Relaxed structures: Rh3P3I5Cl

In Rh3P3I5Cl, every Cl atom was replaced by F or Br. Each began in the structure of Rh3P3I5Cl, and the atoms and the lattice relaxed within its symmetry.

Rh3P3I5Cl (P31m), relaxed in vdW-DF2 (VASP):
{"group": "P31m", "cell": {"a": 6.67, "c": 8.774}, "sites": [["Cl", "1a", 0, 0, 0.8236], ["I", "2b", "1/3", "2/3", 0.7865], ["I", "3c", 0, 0.667, 0.3981], ["P", "3c", 0, 0.6642, 0.1142], ["Rh", "3c", 0, 0.3318, 0]]}

Rh3P3I5Cl (P31m), relaxed in r2SCAN+D3(BJ)-ATM+SOC (our DFT code):
{"group": "P31m", "cell": {"a": 6.388, "c": 8.506}, "sites": [["Cl", "1a", 0, 0, 0.8241], ["I", "2b", "1/3", "2/3", 0.7874], ["I", "3c", 0, 0.6664, 0.3983], ["P", "3c", 0, 0.6635, 0.114], ["Rh", "3c", 0, 0.3308, 0.9991]]}

Rh3P3I5Cl (P31m), relaxed in LDA (SIESTA):
{"group": "P31m", "cell": {"a": 6.308, "c": 8.27}, "sites": [["Cl", "1a", 0, 0, 0.8201], ["I", "2b", "1/3", "2/3", 0.7787], ["I", "3c", 0, 0.6671, 0.4083], ["P", "3c", 0, 0.6633, 0.1143], ["Rh", "3c", 0, 0.3304, 0.9961]]}

Rh3P3I5F (P31m), relaxed in rVV10 (our DFT code):
{"group": "P31m", "cell": {"a": 6.416, "c": 8.475}, "sites": [["F", "1a", 0, 0, 0.8644], ["I", "2b", "1/3", "2/3", 0.7755], ["I", "3c", 0, 0.6666, 0.4002], ["P", "3c", 0, 0.6623, 0.1115], ["Rh", "3c", 0, 0.3282, 0.9943]]}

Rh3P3I5F (P31m), relaxed in r2SCAN+D3(BJ)-ATM+SOC (our DFT code):
{"group": "P31m", "cell": {"a": 6.31, "c": 8.543}, "sites": [["F", "1a", 0, 0, 0.8703], ["I", "2b", "1/3", "2/3", 0.7823], ["I", "3c", 0, 0.6656, 0.3928], ["P", "3c", 0, 0.6613, 0.1107], ["Rh", "3c", 0, 0.3273, 0.9959]]}

Rh3P3I5F (P31m), relaxed in HSE06+D3(BJ) (VASP):
{"group": "P31m", "cell": {"a": 6.234, "c": 8.2}, "sites": [["F", "1a", 0, 0, 0.8597], ["I", "2b", "1/3", "2/3", 0.7784], ["I", "3c", 0, 0.6662, 0.401], ["P", "3c", 0, 0.6607, 0.1128], ["Rh", "3c", 0, 0.3262, 0.9917]]}

Rh3P3I5F (P31m), relaxed in LDA (SIESTA):
{"group": "P31m", "cell": {"a": 6.233, "c": 8.301}, "sites": [["F", "1a", 0, 0, 0.8653], ["I", "2b", "1/3", "2/3", 0.7738], ["I", "3c", 0, 0.6665, 0.4032], ["P", "3c", 0, 0.6608, 0.1108], ["Rh", "3c", 0, 0.3273, 0.9928]]}

Rh3P3I5Br (P31m), relaxed in rVV10 (our DFT code):
{"group": "P31m", "cell": {"a": 6.526, "c": 8.467}, "sites": [["Br", "1a", 0, 0, 0.8006], ["I", "2b", "1/3", "2/3", 0.7842], ["I", "3c", 0, 0.6672, 0.4066], ["P", "3c", 0, 0.6652, 0.1154], ["Rh", "3c", 0, 0.3326, 0.9994]]}

Rh3P3I5Br (P31m), relaxed in vdW-DF2 (VASP):
{"group": "P31m", "cell": {"a": 6.708, "c": 8.8}, "sites": [["Br", "1a", 0, 0, 0.807], ["I", "2b", "1/3", "2/3", 0.7902], ["I", "3c", 0, 0.6672, 0.3989], ["P", "3c", 0, 0.6655, 0.1148], ["Rh", "3c", 0, 0.3331, 0.0016]]}

Rh3P3I5Br (P31m), relaxed in r2SCAN+D3(BJ)-ATM+SOC (our DFT code):
{"group": "P31m", "cell": {"a": 6.426, "c": 8.51}, "sites": [["Br", "1a", 0, 0, 0.8092], ["I", "2b", "1/3", "2/3", 0.7907], ["I", "3c", 0, 0.6666, 0.3991], ["P", "3c", 0, 0.6648, 0.1147], ["Rh", "3c", 0, 0.3322, 0.0004]]}

Rh3P3I5Br (P31m), relaxed in HSE06+D3(BJ) (VASP):
{"group": "P31m", "cell": {"a": 6.352, "c": 8.182}, "sites": [["Br", "1a", 0, 0, 0.8046], ["I", "2b", "1/3", "2/3", 0.7866], ["I", "3c", 0, 0.6667, 0.4057], ["P", "3c", 0, 0.6647, 0.1166], ["Rh", "3c", 0, 0.3315, 0.9962]]}

Rh3P3I5Br (P31m), relaxed in LDA (SIESTA):
{"group": "P31m", "cell": {"a": 6.343, "c": 8.263}, "sites": [["Br", "1a", 0, 0, 0.8033], ["I", "2b", "1/3", "2/3", 0.7816], ["I", "3c", 0, 0.6672, 0.4097], ["P", "3c", 0, 0.6648, 0.1151], ["Rh", "3c", 0, 0.332, 0.9975]]}
